Relaxed structures: TiTaSi2

One point defect at a time was put into TiTaSi2: Si vacancy; Ta-on-Ti antisite; Ti interstitial. The perfect cell has 28 atoms. Its lattice was held, and the atoms relaxed.

A neutral Si vacancy in TiTaSi2 (R-3m), 28-atom cell, relaxed in PBE (VASP):
{"group": "R3", "cell": {"a": 9.53, "c": 17.897}, "sites": [["Si", "3a", 0, 0, 0.8203], ["Si", "9b", 0.0458, 0.8065, 0.4869], ["Si", "9b", 0.048, 0.8085, 0.9899], ["Si", "9b", 0.1419, 0.4292, 0.819], ["Si", "9b", 0.1441, 0.4276, 0.3233], ["Ta", "3a", 0, 0, 0.5702], ["Ta", "9b", 0.0466, 0.8069, 0.2364], ["Ta", "9b", 0.1382, 0.4274, 0.5726], ["Ti", "3a", 0, 0, 0.0718], ["Ti", "9b", 0.0463, 0.8077, 0.7372], ["Ti", "9b", 0.1397, 0.4265, 0.0729]]}

A neutral Ta-on-Ti antisite in TiTaSi2 (R-3m), 28-atom cell, relaxed in PBE (VASP):
{"group": "R-3", "cell": {"a": 9.53, "c": 17.897}, "sites": [["Si", "6c", 0, 0, 0.2518], ["Si", "18f", 0.0476, 0.8093, 0.4149], ["Si", "18f", 0.0487, 0.8074, 0.918], ["Ta", "3a", 0, 0, 0], ["Ta", "3b", 0, 0, 0.5], ["Ta", "18f", 0.0478, 0.8103, 0.1662], ["Ti", "18f", 0.0473, 0.8092, 0.6664]]}

A neutral Ti interstitial in TiTaSi2 (R-3m), 28-atom cell, relaxed in PBE (VASP):
{"group": "R3", "cell": {"a": 9.53, "c": 17.897}, "sites": [["Si", "3a", 0, 0, 0.4924], ["Si", "3a", 0, 0, 0.9281], ["Si", "9b", 0.0116, 0.8225, 0.6106], ["Si", "9b", 0.0235, 0.5178, 0.7745], ["Si", "9b", 0.1588, 0.4796, 0.4764], ["Si", "9b", 0.1718, 0.3572, 0.9787], ["Ta", "3a", 0, 0, 0.7095], ["Ta", "9b", 0.0824, 0.5439, 0.0507], ["Ta", "9b", 0.2057, 0.4159, 0.7027], ["Ti", "3a", 0, 0, 0.1466], ["Ti", "3a", 0, 0, 0.2739], ["Ti", "9b", 0.0325, 0.6335, 0.5249], ["Ti", "9b", 0.0655, 0.3674, 0.228]]}
